Relaxed structures: HfFe2Al

The Al and Hf atoms of HfFe2Al were arranged in different patterns on the sites that they share. All patterns used one cell of 16 atoms with 8 of these sites, and the atoms and the lattice relaxed.

HfFe2Al (P4/mmm), P4/mmm order with 67% unlike pairs, spin-polarized, relaxed in PBEsol (VASP):
{"group": "P4/mmm", "cell": {"a": 4.158, "c": 3.046}, "sites": [["Al", "1a", 0, 0, 0], ["Fe", "2e", 0, 0.5, 0.5], ["Hf", "1c", 0.5, 0.5, 0]]}

HfFe2Al (P4/mmm), P4/mmm order with 33% unlike pairs, spin-polarized, relaxed in PBEsol (VASP):
{"group": "P4/mmm", "cell": {"a": 3.011, "c": 5.837}, "sites": [["Al", "1b", 0, 0, 0.5], ["Fe", "2h", 0.5, 0.5, 0.2673], ["Hf", "1a", 0, 0, 0]]}
